Relaxed structures: Zn2SnGeP4

Shear strain was applied to Zn2SnGeP4 between [100] and [001]. The strain is the decrease of the right angle between them, in hundredths of a radian. Only the atoms relaxed in the strained cells.

Zn2SnGeP4 (I-4), relaxed in r2SCAN+D3(BJ) (our DFT code):
{"group": "I-4", "cell": {"a": 5.519, "c": 10.985}, "sites": [["Ge", "2c", 0, 0.5, 0.25], ["P", "8g", 0.2349, 0.2411, 0.1306], ["Sn", "2b", 0, 0, 0.5], ["Zn", "2a", 0, 0, 0], ["Zn", "2d", 0, 0.5, 0.75]]}

Zn2SnGeP4 (I-4), relaxed in LDA (CP2K):
{"group": "I-4", "cell": {"a": 5.473, "c": 10.894}, "sites": [["Ge", "2c", 0, 0.5, 0.25], ["P", "8g", 0.2356, 0.2403, 0.1304], ["Sn", "2b", 0, 0, 0.5], ["Zn", "2a", 0, 0, 0], ["Zn", "2d", 0, 0.5, 0.75]]}

Zn2SnGeP4 (I-4), +1.2% shear strain between [100] and [001], relaxed in r2SCAN (our DFT code):
8
Lattice="-2.7406 5.5029 -2.7738 2.807 5.5361 2.7738 2.7406 -5.5029 -2.7738" pbc="T T T"
Ge 0.016 2.76 -2.775
P -1.411 4.072 -1.465
P 1.514 6.97 -1.429
P 4.197 -1.418 -1.298
P 1.313 1.449 -1.336
Zn 0 0 -0.008
Zn 2.79 2.776 -0.004
Sn 0.035 5.519 -0.006

Zn2SnGeP4 (I-4), +1.2% shear strain between [100] and [001], relaxed in PBEsol (our DFT code):
8
Lattice="-2.7278 5.486 -2.7608 2.7938 5.5191 2.7608 2.7278 -5.486 -2.7608" pbc="T T T"
Ge 0.016 2.751 -2.762
P -1.419 4.059 -1.457
P 1.506 6.949 -1.437
P 4.192 -1.414 -1.292
P 1.308 1.445 -1.314
Zn 0 0 -0.008
Zn 2.777 2.768 -0.004
Sn 0.035 5.502 -0.006

Zn2SnGeP4 (I-4), +1.2% shear strain between [100] and [001], relaxed in LDA (CP2K):
8
Lattice="-2.7039 5.4309 -2.7366 2.7694 5.4637 2.7366 2.7039 -5.4309 -2.7366" pbc="T T T"
Ge 0.015 2.724 -2.738
P -1.399 4.021 -1.442
P 1.49 6.877 -1.417
P 4.148 -1.398 -1.284
P 1.299 1.428 -1.311
Zn 0 0 -0.008
Zn 2.752 2.74 -0.005
Sn 0.035 5.447 -0.005

Zn2SnGeP4 (I-4), +2.4% shear strain between [100] and [001], relaxed in r2SCAN (our DFT code):
8
Lattice="-2.7075 5.4863 -2.7738 2.8402 5.5527 2.7738 2.7075 -5.4863 -2.7738" pbc="T T T"
Ge 0.031 2.76 -2.777
P -1.388 4.066 -1.46
P 1.557 6.979 -1.425
P 4.187 -1.395 -1.293
P 1.323 1.456 -1.331
Zn 0 0 -0.015
Zn 2.806 2.793 -0.008
Sn 0.07 5.519 -0.013

Zn2SnGeP4 (I-4), +2.4% shear strain between [100] and [001], relaxed in PBEsol (our DFT code):
8
Lattice="-2.6948 5.4694 -2.7608 2.8268 5.5357 2.7608 2.6948 -5.4694 -2.7608" pbc="T T T"
Ge 0.031 2.751 -2.764
P -1.396 4.053 -1.452
P 1.549 6.958 -1.432
P 4.182 -1.392 -1.287
P 1.318 1.452 -1.31
Zn 0 0 -0.016
Zn 2.793 2.784 -0.009
Sn 0.07 5.502 -0.013

Zn2SnGeP4 (I-4), +2.4% shear strain between [100] and [001], relaxed in LDA (CP2K):
8
Lattice="-2.6712 5.4145 -2.7366 2.8021 5.4801 2.7366 2.6712 -5.4145 -2.7366" pbc="T T T"
Ge 0.031 2.724 -2.739
P -1.376 4.015 -1.436
P 1.532 6.885 -1.412
P 4.138 -1.376 -1.278
P 1.309 1.436 -1.307
Zn 0 0 -0.017
Zn 2.768 2.756 -0.009
Sn 0.069 5.447 -0.011

Zn2SnGeP4 (I-4), +3.6% shear strain between [100] and [001], relaxed in r2SCAN (our DFT code):
8
Lattice="-2.6743 5.4696 -2.7738 2.8733 5.5693 2.7738 2.6743 -5.4696 -2.7738" pbc="T T T"
Ge 0.047 2.76 -2.778
P -1.365 4.06 -1.455
P 1.6 6.987 -1.42
P 4.177 -1.372 -1.287
P 1.333 1.464 -1.327
Zn -0.001 0.001 -0.023
Zn 2.823 2.809 -0.012
Sn 0.105 5.519 -0.019

Zn2SnGeP4 (I-4), +3.6% shear strain between [100] and [001], relaxed in PBEsol (our DFT code):
8
Lattice="-2.6617 5.4528 -2.7608 2.8598 5.5522 2.7608 2.6617 -5.4528 -2.7608" pbc="T T T"
P 1.288 -1.406 -4.207
Ge 0.047 2.751 -2.765
P 1.592 6.966 -1.427
P 4.172 -1.369 -1.281
P 1.328 1.46 -1.305
Zn -0.001 0.001 -0.025
Zn 2.809 2.801 -0.013
Sn 0.105 5.502 -0.019

Zn2SnGeP4 (I-4), +3.6% shear strain between [100] and [001], relaxed in r2SCAN+D3(BJ) (our DFT code):
8
Lattice="-2.6605 5.4428 -2.7595 2.8585 5.542 2.7595 2.6605 -5.4428 -2.7595" pbc="T T T"
Ge 0.047 2.746 -2.764
P -1.361 4.039 -1.447
P 1.592 6.954 -1.415
P 4.158 -1.366 -1.28
P 1.327 1.457 -1.317
Zn 2.808 2.796 -0.012
Sn 0.105 5.492 -0.02
Zn 2.858 5.543 2.735

Zn2SnGeP4 (I-4), +3.6% shear strain between [100] and [001], relaxed in LDA (CP2K):
8
Lattice="-2.6385 5.3981 -2.7366 2.8348 5.4965 2.7366 2.6385 -5.3981 -2.7366" pbc="T T T"
Ge 0.046 2.724 -2.74
P -1.353 4.008 -1.431
P 1.574 6.894 -1.408
P 4.128 -1.353 -1.273
P 1.319 1.443 -1.302
Zn 0 0.001 -0.025
Zn 2.784 2.772 -0.014
Sn 0.104 5.447 -0.017
